Relaxed structures: Mg3Pt2Au

In Mg3Pt2Au, a fraction x of the Mg atoms was replaced by Cd. Every composition used one cell of 12 atoms with 6 of these sites, and the atoms and the lattice relaxed.

Mg3Pt2Au (P4/mmm), relaxed in r2SCAN+SOC (our DFT code):
{"group": "P4/mmm", "cell": {"a": 3.017, "c": 10.567}, "sites": [["Au", "1d", 0.5, 0.5, 0.5], ["Mg", "1a", 0, 0, 0], ["Mg", "2g", 0, 0, 0.3222], ["Pt", "2h", 0.5, 0.5, 0.1626]]}

Mg3Pt2Au (P4/mmm), relaxed in MS0 (VASP):
{"group": "P4/mmm", "cell": {"a": 2.996, "c": 10.543}, "sites": [["Au", "1d", 0.5, 0.5, 0.5], ["Mg", "1a", 0, 0, 0], ["Mg", "2g", 0, 0, 0.3226], ["Pt", "2h", 0.5, 0.5, 0.1625]]}

Mg3Pt2Au (P4/mmm), relaxed in HSE06 (our DFT code):
{"group": "P4/mmm", "cell": {"a": 3.03, "c": 10.581}, "sites": [["Au", "1d", 0.5, 0.5, 0.5], ["Mg", "1a", 0, 0, 0], ["Mg", "2g", 0, 0, 0.3206], ["Pt", "2h", 0.5, 0.5, 0.162]]}

Mg5CdPt4Au2 (I4/mmm), relaxed in PBEsol (our DFT code):
{"group": "I4/mmm", "cell": {"a": 4.245, "c": 21.57}, "sites": [["Au", "4d", 0, 0.5, 0.25], ["Cd", "2a", 0, 0, 0], ["Mg", "2b", 0, 0, 0.5], ["Mg", "4e", 0, 0, 0.1623], ["Mg", "4e", 0, 0, 0.3377], ["Pt", "8g", 0, 0.5, 0.0846]]}

Mg5CdPt4Au2 (I4/mmm), relaxed in r2SCAN+SOC (our DFT code):
{"group": "I4/mmm", "cell": {"a": 4.27, "c": 21.49}, "sites": [["Au", "4d", 0, 0.5, 0.25], ["Cd", "2a", 0, 0, 0], ["Mg", "2b", 0, 0, 0.5], ["Mg", "4e", 0, 0, 0.1627], ["Mg", "4e", 0, 0, 0.3374], ["Pt", "8g", 0, 0.5, 0.0851]]}

Mg5CdPt4Au2 (I4/mmm), relaxed in MS0 (VASP):
{"group": "I4/mmm", "cell": {"a": 4.197, "c": 21.856}, "sites": [["Au", "4d", 0, 0.5, 0.25], ["Cd", "2a", 0, 0, 0], ["Mg", "2b", 0, 0, 0.5], ["Mg", "4e", 0, 0, 0.1625], ["Mg", "4e", 0, 0, 0.3377], ["Pt", "8g", 0, 0.5, 0.085]]}

Mg3Cd3Pt4Au2 (I4/mmm), relaxed in PBEsol (our DFT code):
{"group": "I4/mmm", "cell": {"a": 4.161, "c": 22.994}, "sites": [["Au", "4d", 0, 0.5, 0.25], ["Cd", "2b", 0, 0, 0.5], ["Cd", "4e", 0, 0, 0.1623], ["Mg", "2a", 0, 0, 0], ["Mg", "4e", 0, 0, 0.3409], ["Pt", "8g", 0, 0.5, 0.0815]]}

Mg3Cd3Pt4Au2 (I4/mmm), relaxed in r2SCAN+SOC (our DFT code):
{"group": "I4/mmm", "cell": {"a": 4.196, "c": 22.941}, "sites": [["Au", "4d", 0, 0.5, 0.25], ["Cd", "2b", 0, 0, 0.5], ["Cd", "4e", 0, 0, 0.1624], ["Mg", "2a", 0, 0, 0], ["Mg", "4e", 0, 0, 0.3412], ["Pt", "8g", 0, 0.5, 0.0816]]}

Mg3Cd3Pt4Au2 (I4/mmm), relaxed in MS0 (VASP):
{"group": "I4/mmm", "cell": {"a": 4.131, "c": 23.182}, "sites": [["Au", "4d", 0, 0.5, 0.25], ["Cd", "2b", 0, 0, 0.5], ["Cd", "4e", 0, 0, 0.1624], ["Mg", "2a", 0, 0, 0], ["Mg", "4e", 0, 0, 0.3409], ["Pt", "8g", 0, 0.5, 0.0815]]}

Mg3Cd3Pt4Au2 (I4/mmm), relaxed in HSE06 (our DFT code):
{"group": "I4/mmm", "cell": {"a": 4.209, "c": 23.037}, "sites": [["Au", "4d", 0, 0.5, 0.25], ["Cd", "2b", 0, 0, 0.5], ["Cd", "4e", 0, 0, 0.1616], ["Mg", "2a", 0, 0, 0], ["Mg", "4e", 0, 0, 0.3431], ["Pt", "8g", 0, 0.5, 0.081]]}

MgCd5Pt4Au2 (I4/mmm), relaxed in PBEsol (our DFT code):
{"group": "I4/mmm", "cell": {"a": 4.178, "c": 23.285}, "sites": [["Au", "4d", 0, 0.5, 0.25], ["Cd", "2a", 0, 0, 0], ["Cd", "4e", 0, 0, 0.1608], ["Cd", "4e", 0, 0, 0.3389], ["Mg", "2b", 0, 0, 0.5], ["Pt", "8g", 0, 0.5, 0.0793]]}

MgCd5Pt4Au2 (I4/mmm), relaxed in r2SCAN+SOC (our DFT code):
{"group": "I4/mmm", "cell": {"a": 4.214, "c": 23.349}, "sites": [["Au", "4d", 0, 0.5, 0.25], ["Cd", "2a", 0, 0, 0], ["Cd", "4e", 0, 0, 0.1604], ["Cd", "4e", 0, 0, 0.3393], ["Mg", "2b", 0, 0, 0.5], ["Pt", "8g", 0, 0.5, 0.079]]}

MgCd5Pt4Au2 (I4/mmm), relaxed in MS0 (VASP):
{"group": "I4/mmm", "cell": {"a": 4.146, "c": 23.639}, "sites": [["Au", "4d", 0, 0.5, 0.25], ["Cd", "2a", 0, 0, 0], ["Cd", "4e", 0, 0, 0.1606], ["Cd", "4e", 0, 0, 0.3391], ["Mg", "2b", 0, 0, 0.5], ["Pt", "8g", 0, 0.5, 0.0791]]}

Cd3Pt2Au (P4/mmm), relaxed in r2SCAN (our DFT code):
{"group": "P4/mmm", "cell": {"a": 3.003, "c": 11.704}, "sites": [["Au", "1d", 0.5, 0.5, 0.5], ["Cd", "1a", 0, 0, 0], ["Cd", "2g", 0, 0, 0.3228], ["Pt", "2h", 0.5, 0.5, 0.1628]]}

Cd3Pt2Au (P4/mmm), relaxed in PBEsol (our DFT code):
{"group": "P4/mmm", "cell": {"a": 2.963, "c": 11.715}, "sites": [["Au", "1d", 0.5, 0.5, 0.5], ["Cd", "1a", 0, 0, 0], ["Cd", "2g", 0, 0, 0.3237], ["Pt", "2h", 0.5, 0.5, 0.1628]]}

Cd3Pt2Au (P4/mmm), relaxed in r2SCAN+SOC (our DFT code):
{"group": "P4/mmm", "cell": {"a": 2.991, "c": 11.754}, "sites": [["Au", "1d", 0.5, 0.5, 0.5], ["Cd", "1a", 0, 0, 0], ["Cd", "2g", 0, 0, 0.3233], ["Pt", "2h", 0.5, 0.5, 0.163]]}

Cd3Pt2Au (P4/mmm), relaxed in MS0 (VASP):
{"group": "P4/mmm", "cell": {"a": 2.942, "c": 11.904}, "sites": [["Au", "1d", 0.5, 0.5, 0.5], ["Cd", "1a", 0, 0, 0], ["Cd", "2g", 0, 0, 0.3234], ["Pt", "2h", 0.5, 0.5, 0.1628]]}

Cd3Pt2Au (P4/mmm), relaxed in HSE06 (our DFT code):
{"group": "P4/mmm", "cell": {"a": 3.006, "c": 11.739}, "sites": [["Au", "1d", 0.5, 0.5, 0.5], ["Cd", "1a", 0, 0, 0], ["Cd", "2g", 0, 0, 0.3215], ["Pt", "2h", 0.5, 0.5, 0.1621]]}
